Relaxed structures: ScNbO4

In ScNbO4, one Nb atom in 4 was replaced by Mo or Hf. All runs used one cell of 24 atoms, in which the atoms and the lattice relaxed.

ScNbO4 (Pnc2), relaxed in r2SCAN+rVV10:
{"group": "Pnc2", "cell": {"a": 5.089, "b": 4.807, "c": 5.675}, "sites": [["Nb", "2b", 0.5, 0, 0.3645], ["O", "4c", 0.1895, 0.2124, 0.2813], ["O", "4c", 0.3357, 0.7401, 0.5649], ["Sc", "2a", 0, 0, 0.9953]]}

Mo substituting for Nb in ScNbO4 (Pnc2), 1 in 4, spin-polarized, relaxed in r2SCAN:
24
Lattice="-5.0869 4.8116 0 5.0805 4.8047 0 0.0032 -4.8082 -5.7043" pbc="T T T"
O -3.384 -1.191 -5.338
O 1.694 -1.157 -5.324
O -1.7 1.195 -5.338
O 3.39 1.153 -5.324
O -1.014 -1 -4.086
O -4.07 1.003 -4.086
O 0.952 1.005 -4.092
O -0.955 3.803 -4.092
Mo -2.542 0.002 -3.69
Nb 2.542 -0.002 -3.624
Sc -0.002 2.404 -2.88
Sc -0.005 7.212 -2.842
O 3.378 1.247 -2.487
O -1.74 1.252 -2.476
O -3.381 3.561 -2.487
O 1.737 3.557 -2.476
O 0.955 1.383 -1.237
O -0.958 3.425 -1.237
O 4.141 3.419 -1.247
O 0.937 6.194 -1.247
Nb -2.525 2.377 -0.79
Nb 2.521 2.431 -0.79
Sc -5.079 4.782 -0.037
Sc -0.012 4.838 -0.037

Mo substituting for Nb in ScNbO4 (Pnc2), 1 in 4, spin-polarized, relaxed in PBEsol:
24
Lattice="-5.0755 4.7908 0 5.0626 4.7771 0 0.0064 -4.7839 -5.6789" pbc="T T T"
O -3.362 -1.174 -5.307
O 1.691 -1.148 -5.296
O 3.378 1.141 -5.296
O -1.707 1.181 -5.307
O -0.999 -0.996 -4.065
O -4.071 1.003 -4.065
O 0.943 1.003 -4.072
O -0.949 3.781 -4.072
Mo -2.535 0.003 -3.697
Nb 2.535 -0.003 -3.62
Sc -0.003 2.392 -2.862
Sc -0.01 7.176 -2.83
O -1.745 1.242 -2.464
O 3.362 1.244 -2.47
O -3.369 3.54 -2.47
O 1.739 3.542 -2.464
O 0.942 1.375 -1.231
O -0.948 3.409 -1.231
O 4.136 3.399 -1.24
O 0.92 6.162 -1.24
Nb -2.52 2.365 -0.8
Nb 2.514 2.419 -0.8
Sc -5.068 4.762 -0.033
Sc -0.014 4.813 -0.033

Mo substituting for Nb in ScNbO4 (Pnc2), 1 in 4, spin-polarized, relaxed in r2SCAN+rVV10:
24
Lattice="-5.0718 4.8049 0 5.0653 4.7979 0 0.0032 -4.8014 -5.6749" pbc="T T T"
O -3.38 -1.191 -5.298
O 1.681 -1.159 -5.284
O -1.689 1.194 -5.298
O 3.387 1.155 -5.284
O -1.01 -1.003 -4.072
O -4.058 1.007 -4.072
O 0.952 1.007 -4.078
O -0.955 3.794 -4.078
Mo -2.534 0.002 -3.671
Nb 2.534 -0.002 -3.601
Sc -0.002 2.401 -2.875
Sc 0.002 -2.401 -2.842
O -1.73 1.246 -2.454
O 3.374 1.243 -2.462
O -3.377 3.558 -2.462
O 1.726 3.555 -2.454
O 0.954 1.378 -1.238
O -0.957 3.424 -1.238
O 4.127 3.417 -1.248
O 0.935 6.182 -1.248
Nb -2.519 2.373 -0.782
Nb 2.516 2.428 -0.782
Sc 0.008 -0.028 -0.047
Sc -0.011 4.829 -0.047

Mo substituting for Nb in ScNbO4 (Pnc2), 1 in 4, spin-polarized, relaxed in HSE06:
24
Lattice="-5.0792 4.7937 0 5.0742 4.7883 0 0.0025 -4.791 -5.6964" pbc="T T T"
O -3.37 -1.188 -5.339
O 1.7 -1.15 -5.326
O 3.376 1.148 -5.326
O -1.706 1.19 -5.339
O -1.017 -0.987 -4.078
O -4.06 0.99 -4.078
O 0.952 0.994 -4.081
O -0.955 3.797 -4.081
Mo -2.538 0.001 -3.687
Nb 2.538 -0.001 -3.624
Sc -0.001 2.395 -2.864
Sc -0.004 7.186 -2.826
O -1.743 1.248 -2.477
O 3.366 1.243 -2.493
O -3.368 3.548 -2.493
O 1.741 3.543 -2.477
O 0.957 1.385 -1.23
O -0.96 3.406 -1.23
O 4.133 3.4 -1.241
O 0.938 6.179 -1.241
Nb -2.52 2.367 -0.794
Nb 2.518 2.424 -0.794
Sc -5.07 4.763 -0.027
Sc -0.011 4.822 -0.027

Hf substituting for Nb in ScNbO4 (Pnc2), 1 in 4, spin-polarized, relaxed in r2SCAN:
24
Lattice="-5.1384 4.8455 0 5.1428 4.8503 0 -0.0022 -4.8479 -5.6994" pbc="T T T"
O -3.403 -1.183 -5.368
O -1.738 1.18 -5.368
O 1.759 -1.148 -5.329
O 3.382 1.15 -5.329
O -0.856 -1.047 -4.116
O -4.284 1.045 -4.116
O 0.956 1.013 -4.073
O -0.954 3.834 -4.073
Hf -2.57 -0.001 -3.665
Nb 2.57 0.001 -3.616
Sc -0.001 -2.424 -2.851
Sc 0.001 2.424 -2.83
O 3.405 1.255 -2.497
O -3.403 3.593 -2.497
O -1.715 1.332 -2.44
O 1.718 3.515 -2.44
O 4.161 3.453 -1.253
O 0.984 6.245 -1.253
O 0.961 1.37 -1.21
O -0.959 3.478 -1.21
Nb -2.535 2.389 -0.806
Nb 2.538 2.459 -0.806
Sc 5.134 4.827 -0.029
Sc 0.011 4.871 -0.029

Hf substituting for Nb in ScNbO4 (Pnc2), 1 in 4, spin-polarized, relaxed in PBEsol:
24
Lattice="-5.1101 4.8301 0 5.1267 4.8479 0 -0.0083 -4.839 -5.6643" pbc="T T T"
O -3.398 -1.18 -5.334
O 1.751 -1.139 -5.289
O 3.368 1.147 -5.289
O -1.721 1.171 -5.334
O -0.858 -1.05 -4.096
O -4.261 1.042 -4.096
O 0.955 1.02 -4.052
O -0.947 3.819 -4.052
Hf -2.559 -0.004 -3.644
Nb 2.559 0.004 -3.594
Sc -0.004 -2.419 -2.85
Sc 0.004 2.419 -2.82
O 3.395 1.259 -2.473
O -3.387 3.58 -2.473
O -1.705 1.333 -2.42
O 1.713 3.506 -2.42
O 0.956 1.368 -1.207
O -0.947 3.471 -1.207
O 4.15 3.454 -1.246
O 0.985 6.233 -1.246
Nb -2.522 2.384 -0.803
Nb 2.531 2.455 -0.803
Sc 5.119 4.831 -0.023
Sc 0.016 4.856 -0.023

Hf substituting for Nb in ScNbO4 (Pnc2), 1 in 4, spin-polarized, relaxed in r2SCAN+rVV10:
24
Lattice="-5.1239 4.8333 0 5.1301 4.84 0 -0.0031 -4.8366 -5.676" pbc="T T T"
O -3.401 -1.181 -5.338
O 1.75 -1.145 -5.298
O 3.377 1.149 -5.298
O -1.726 1.178 -5.338
O -0.858 -1.052 -4.107
O -4.269 1.049 -4.107
O 0.955 1.016 -4.062
O -0.952 3.821 -4.062
Hf -2.563 -0.002 -3.648
Nb 2.563 0.002 -3.598
Sc -0.002 -2.418 -2.844
Sc 0.002 2.418 -2.827
O 3.401 1.253 -2.478
O -3.398 3.584 -2.478
O -1.705 1.326 -2.423
O 1.708 3.511 -2.423
O 4.148 3.452 -1.254
O 0.985 6.225 -1.254
O 0.962 1.362 -1.212
O -0.959 3.475 -1.212
Nb -2.528 2.385 -0.8
Nb 2.531 2.451 -0.8
Sc 5.12 4.818 -0.035
Sc 0.013 4.858 -0.035

Hf substituting for Nb in ScNbO4 (Pnc2), 1 in 4, spin-polarized, relaxed in HSE06:
24
Lattice="-5.1414 4.8195 0 5.1431 4.8214 0 -0.0009 -4.8205 -5.7091" pbc="T T T"
O -3.392 -1.169 -5.387
O 1.769 -1.148 -5.352
O 3.373 1.149 -5.352
O -1.75 1.168 -5.387
O -0.831 -1.042 -4.109
O -4.311 1.041 -4.109
O 0.952 0.989 -4.072
O -0.951 3.831 -4.072
Hf -2.571 0 -3.682
Nb 2.571 0 -3.635
Sc 0 2.41 -2.828
Sc 0.001 7.231 -2.806
O 3.391 1.249 -2.511
O -1.72 1.328 -2.454
O 1.721 3.493 -2.454
O -3.39 3.571 -2.511
O 0.956 1.369 -1.198
O 4.153 3.427 -1.25
O -0.955 3.452 -1.198
O 0.991 6.215 -1.25
Nb -2.525 2.39 -0.819
Nb 2.526 2.43 -0.819
Sc 5.115 4.787 -0.033
Sc 0.029 4.855 -0.033
